Relaxed structures: CaAsP2

In CaAsP2, a fraction x of the Ca atoms was replaced by Sr. Every composition used one cell of 8 atoms with 2 of these sites, and the atoms and the lattice relaxed.

CaAsP2 (P-1), relaxed in PBEsol (GPAW):
{"group": "P-1", "cell": {"a": 4.384, "b": 6.552, "c": 6.812, "alpha": 100.05, "beta": 107.97, "gamma": 109.54}, "sites": [["As", "2i", 0.1334, 0.6739, 0.848], ["Ca", "2i", 0.1198, 0.1695, 0.8048], ["P", "2i", 0.3741, 0.8517, 0.6275], ["P", "2i", 0.4193, 0.6008, 0.3951]]}

CaAsP2 (P-1), relaxed in r2SCAN (VASP):
{"group": "P-1", "cell": {"a": 4.431, "b": 6.652, "c": 6.901, "alpha": 67.12, "beta": 72.24, "gamma": 70.62}, "sites": [["As", "2i", 0.4572, 0.6726, 0.1555], ["Ca", "2i", 0.0524, 0.8286, 0.8008], ["P", "2i", 0.1866, 0.4017, 0.3999], ["P", "2i", 0.4742, 0.1544, 0.6309]]}

CaAsP2 (P-1), relaxed in OFR2 (VASP):
{"group": "P-1", "cell": {"a": 4.391, "b": 6.589, "c": 6.836, "alpha": 100.47, "beta": 107.89, "gamma": 109.45}, "sites": [["As", "2i", 0.133, 0.6734, 0.848], ["Ca", "2i", 0.1189, 0.1715, 0.8035], ["P", "2i", 0.3726, 0.85, 0.6302], ["P", "2i", 0.4166, 0.6001, 0.3969]]}

SrCaAs2P4 (P1), relaxed in PBEsol (GPAW):
8
Lattice="5.5447 -3.6598 -0.0471 5.6892 3.8805 -0.0301 -1.7741 -0.026 4.1437" pbc="T T T"
P 6.716 0.125 0.045
P 4.035 1.921 1.041
As 4.08 -1.846 1.138
Sr 1.427 0.102 1.286
Ca 7.972 0.058 2.748
As 5.405 1.996 2.936
P 5.481 -1.652 3.012
P 2.723 0.074 4.061

SrCaAs2P4 (P1), relaxed in r2SCAN (VASP):
8
Lattice="5.652 -3.6862 -0.0251 5.8037 3.915 -0.0081 -1.7926 -0.0276 4.1809" pbc="T T T"
P 6.829 0.128 0.019
P 4.152 1.921 1.093
As 4.189 -1.84 1.175
Sr 1.486 0.106 1.315
Ca 8.106 0.054 2.799
P 5.565 -1.649 3.048
As 5.507 2.003 2.98
P 2.818 0.082 4.162

SrCaAs2P4 (P1), relaxed in OFR2 (VASP):
8
Lattice="5.5848 -3.6585 -0.0309 5.7344 3.8853 -0.0139 -1.7756 -0.0271 4.1474" pbc="T T T"
P 6.76 0.13 0.046
P 4.076 1.922 1.067
As 4.125 -1.847 1.159
Sr 1.459 0.099 1.293
Ca 8.019 0.067 2.776
P 5.524 -1.648 3.025
As 5.449 2 2.951
P 2.764 0.075 4.093

SrAsP2 (P-1), relaxed in PBEsol (GPAW):
{"group": "P-1", "cell": {"a": 4.624, "b": 6.744, "c": 6.884, "alpha": 67.95, "beta": 70.58, "gamma": 70.85}, "sites": [["As", "2i", 0.2773, 0.3466, 0.8402], ["P", "2i", 0.0103, 0.3956, 0.4046], ["P", "2i", 0.2663, 0.8371, 0.3581], ["Sr", "2i", 0.3189, 0.8345, 0.813]]}

SrAsP2 (P-1), relaxed in r2SCAN (VASP):
{"group": "P-1", "cell": {"a": 4.658, "b": 6.843, "c": 7.018, "alpha": 67.29, "beta": 70.78, "gamma": 70.99}, "sites": [["As", "2i", 0.2827, 0.3436, 0.8349], ["P", "2i", 0.001, 0.5998, 0.5923], ["P", "2i", 0.2697, 0.8319, 0.3597], ["Sr", "2i", 0.3201, 0.8317, 0.8102]]}

SrAsP2 (P-1), relaxed in OFR2 (VASP):
{"group": "P-1", "cell": {"a": 4.624, "b": 6.77, "c": 6.939, "alpha": 67.58, "beta": 70.7, "gamma": 70.97}, "sites": [["As", "2i", 0.2814, 0.3435, 0.8382], ["P", "2i", 0.0068, 0.3979, 0.4048], ["P", "2i", 0.2672, 0.8365, 0.3598], ["Sr", "2i", 0.3183, 0.832, 0.8124]]}
